Relaxed structures: Rb2Sn2O3

In Rb2Sn2O3, one Rb atom in 8 (site 1 of 2) was replaced by Na, Ca or Ba. All runs used one cell of 28 atoms, in which the atoms and the lattice relaxed.

Rb2Sn2O3 (R-3m), relaxed in rSCAN (GPAW):
{"group": "R-3m", "cell": {"a": 6.092, "c": 15.13}, "sites": [["O", "9d", 0, 0.5, 0.5], ["Rb", "3a", 0, 0, 0], ["Rb", "3b", 0, 0, 0.5], ["Sn", "6c", 0, 0, 0.2354]]}

Na substituting for Rb (site 1 of 2) in Rb2Sn2O3 (R-3m), 1 in 8, relaxed in PBE (VASP):
28
Lattice="-0.0003 7.1085 5.1959 -6.2183 -3.5901 5.2472 6.156 -3.5545 5.1959" pbc="T T T"
O -1.513 1.074 2.803
Sn 0.029 -0.077 3.634
Rb 6.147 -3.547 5.191
Rb -3.055 1.771 5.215
Rb 3.079 1.767 5.191
Sn -3.045 -1.839 6.809
Sn 3.088 -1.841 6.755
Sn 0.022 3.45 6.786
O -3.288 0.083 7.503
O -0.101 5.412 7.508
O 2.64 0.023 7.586
O 4.565 2.577 7.68
Rb 3.057 5.27 7.747
O 1.518 -2.71 7.814
Na 0.277 -0.56 7.814
O -1.629 2.742 7.814
Rb -3.09 5.273 7.814
O -4.584 -2.705 7.949
Rb -6.162 -0.053 7.882
O -1.409 -2.315 8.043
O -4.705 2.754 8.12
O 1.503 2.849 8.126
Sn -3.068 1.666 8.842
Sn 3.046 1.678 8.819
Sn -0.019 -3.635 8.873
Rb -0.075 3.491 10.414
Sn -0.017 -0.103 11.995
O -0.243 1.808 12.826

Ca substituting for Rb (site 1 of 2) in Rb2Sn2O3 (R-3m), 1 in 8, spin-polarized, relaxed in PBE (VASP):
28
Lattice="-0.0538 7.0891 5.072 -6.1662 -3.498 5.072 6.183 -3.5697 5.0419" pbc="T T T"
Rb 3.062 -1.771 2.53
Sn -0.003 -0.002 3.584
Rb 0.011 -3.482 5.088
Rb 3.018 1.726 5.088
Sn -3.05 -1.698 6.539
Sn -0.058 3.485 6.539
Sn 3.095 -1.791 6.564
O 4.786 -2.766 7.316
O -0.152 -5.184 7.497
O -1.175 -2.048 7.514
O 1.183 2.036 7.514
O 4.41 2.719 7.497
Rb -6.177 0.053 7.61
Rb -3.138 5.318 7.61
O -4.457 -2.67 7.75
O -2.969 0.103 7.665
Ca -0.589 0.336 7.717
O -1.576 2.514 7.665
O 0.081 5.189 7.75
O 1.761 -2.802 7.782
O 3.304 -0.13 7.782
Sn 0.006 -3.42 8.636
Sn 2.962 1.699 8.636
Sn -3.293 1.898 8.792
Rb 3.002 -1.737 10.187
Sn -0.165 0.092 11.52
O 1.411 -0.818 12.573
Rb -0.064 0.034 15.112

Ba substituting for Rb (site 1 of 2) in Rb2Sn2O3 (R-3m), 1 in 8, spin-polarized, relaxed in PBE (VASP):
{"group": "R-3m", "cell": {"a": 12.379, "c": 15.062}, "sites": [["Ba", "3b", 0, 0, 0.5], ["O", "18g", 0, 0.2376, 0.5], ["O", "18h", 0.084, 0.1681, 0.1709], ["Rb", "3a", 0, 0, 0], ["Rb", "9d", 0, 0.5, 0.5], ["Rb", "9e", 0, 0.5, 0], ["Sn", "6c", 0, 0, 0.2413], ["Sn", "18h", 0.0012, 0.5006, 0.7622]]}

Ba substituting for Rb (site 1 of 2) in Rb2Sn2O3 (R-3m), 1 in 8, spin-polarized, relaxed in rSCAN (GPAW):
{"group": "R-3m", "cell": {"a": 12.116, "c": 14.871}, "sites": [["Ba", "3b", 0, 0, 0.5], ["O", "18g", 0, 0.2407, 0.5], ["O", "18h", 0.0837, 0.1674, 0.1698], ["Rb", "3a", 0, 0, 0], ["Rb", "9d", 0, 0.5, 0.5], ["Rb", "9e", 0, 0.5, 0], ["Sn", "6c", 0, 0, 0.241], ["Sn", "18h", 0.0018, 0.5009, 0.7618]]}
